Relaxed structures: Bi2O2Te

In Bi2O2Te, one Bi atom in 10 was replaced by Ga, Pd or Ta. All runs used one cell of 25 atoms, in which the atoms and the lattice relaxed.

Ga substituting for Bi in Bi2O2Te (I4/mmm), 1 in 10, relaxed in PBEsol:
{"group": "I4", "cell": {"a": 8.832, "c": 12.621}, "sites": [["Bi", "2a", 0, 0, 0.8494], ["Bi", "8c", 0.1007, 0.3083, 0.3527], ["Bi", "8c", 0.1038, 0.2986, 0.052], ["Ga", "2a", 0, 0, 0.4791], ["O", "4b", 0, 0.5, 0.4541], ["O", "8c", 0.0946, 0.8091, 0.4523], ["O", "8c", 0.1001, 0.7993, 0.9541], ["Te", "2a", 0, 0, 0.1988], ["Te", "8c", 0.1006, 0.3002, 0.7051]]}

Ga substituting for Bi in Bi2O2Te (I4/mmm), 1 in 10, relaxed in r2SCAN:
{"group": "I4", "cell": {"a": 8.881, "c": 12.811}, "sites": [["Bi", "2a", 0, 0, 0.8425], ["Bi", "8c", 0.1001, 0.3102, 0.3553], ["Bi", "8c", 0.1059, 0.295, 0.0491], ["Ga", "2a", 0, 0, 0.4763], ["O", "4b", 0, 0.5, 0.4541], ["O", "8c", 0.0944, 0.8103, 0.4523], ["O", "8c", 0.1007, 0.797, 0.9547], ["Te", "2a", 0, 0, 0.1937], ["Te", "8c", 0.0999, 0.2985, 0.7084]]}

Ga substituting for Bi in Bi2O2Te (I4/mmm), 1 in 10, relaxed in HSE06:
{"group": "I4", "cell": {"a": 8.838, "c": 12.79}, "sites": [["Bi", "2a", 0, 0, 0.8407], ["Bi", "8c", 0.0999, 0.3105, 0.3548], ["Bi", "8c", 0.1061, 0.2948, 0.0481], ["Ga", "2a", 0, 0, 0.4752], ["O", "4b", 0, 0.5, 0.4539], ["O", "8c", 0.0945, 0.8094, 0.4523], ["O", "8c", 0.1009, 0.7966, 0.9553], ["Te", "2a", 0, 0, 0.1958], ["Te", "8c", 0.0995, 0.2986, 0.7097]]}

Pd substituting for Bi in Bi2O2Te (I4/mmm), 1 in 10, relaxed in PBEsol:
{"group": "I4", "cell": {"a": 8.781, "c": 13.497}, "sites": [["Bi", "2a", 0, 0, 0.87], ["Bi", "8c", 0.0976, 0.293, 0.3565], ["Bi", "8c", 0.1094, 0.307, 0.0373], ["O", "4b", 0, 0.5, 0.4487], ["O", "8c", 0.0974, 0.7937, 0.9504], ["O", "8c", 0.1083, 0.7858, 0.4351], ["Pd", "2a", 0, 0, 0.6652], ["Te", "2a", 0, 0, 0.2027], ["Te", "8c", 0.0932, 0.287, 0.6869]]}

Pd substituting for Bi in Bi2O2Te (I4/mmm), 1 in 10, relaxed in r2SCAN:
{"group": "I4", "cell": {"a": 8.842, "c": 13.736}, "sites": [["Bi", "2a", 0, 0, 0.8712], ["Bi", "8c", 0.0977, 0.2917, 0.3585], ["Bi", "8c", 0.1086, 0.3074, 0.0346], ["O", "4b", 0, 0.5, 0.4497], ["O", "8c", 0.0966, 0.7946, 0.9498], ["O", "8c", 0.1093, 0.7833, 0.4345], ["Pd", "2a", 0, 0, 0.6678], ["Te", "2a", 0, 0, 0.2089], ["Te", "8c", 0.0912, 0.2872, 0.6858]]}

Pd substituting for Bi in Bi2O2Te (I4/mmm), 1 in 10, relaxed in HSE06:
{"group": "I4", "cell": {"a": 8.79, "c": 13.783}, "sites": [["Bi", "2a", 0, 0, 0.8717], ["Bi", "8c", 0.0977, 0.2915, 0.3581], ["Bi", "8c", 0.1082, 0.3076, 0.0339], ["O", "4b", 0, 0.5, 0.4505], ["O", "8c", 0.0955, 0.7955, 0.9503], ["O", "8c", 0.1103, 0.782, 0.4334], ["Pd", "2a", 0, 0, 0.6664], ["Te", "2a", 0, 0, 0.2112], ["Te", "8c", 0.0919, 0.2868, 0.6867]]}

Ta substituting for Bi in Bi2O2Te (I4/mmm), 1 in 10, relaxed in PBEsol:
{"group": "I4", "cell": {"a": 8.849, "c": 12.455}, "sites": [["Bi", "2a", 0, 0, 0.7541], ["Bi", "8c", 0.094, 0.7023, 0.5466], ["Bi", "8c", 0.1032, 0.6955, 0.2487], ["O", "4b", 0, 0.5, 0.154], ["O", "8c", 0.088, 0.1833, 0.1409], ["O", "8c", 0.1057, 0.2003, 0.6492], ["Ta", "2a", 0, 0, 0.0756], ["Te", "2a", 0, 0, 0.4069], ["Te", "8c", 0.0978, 0.7089, 0.9035]]}

Ta substituting for Bi in Bi2O2Te (I4/mmm), 1 in 10, relaxed in r2SCAN:
{"group": "I4", "cell": {"a": 8.92, "c": 12.635}, "sites": [["Bi", "2a", 0, 0, 0.8379], ["Bi", "8c", 0.0953, 0.2935, 0.0505], ["Bi", "8c", 0.1014, 0.3081, 0.3536], ["O", "4b", 0, 0.5, 0.4474], ["O", "8c", 0.0871, 0.8153, 0.4585], ["O", "8c", 0.1043, 0.7976, 0.9513], ["Ta", "2a", 0, 0, 0.5183], ["Te", "2a", 0, 0, 0.1894], ["Te", "8c", 0.0992, 0.2957, 0.7009]]}
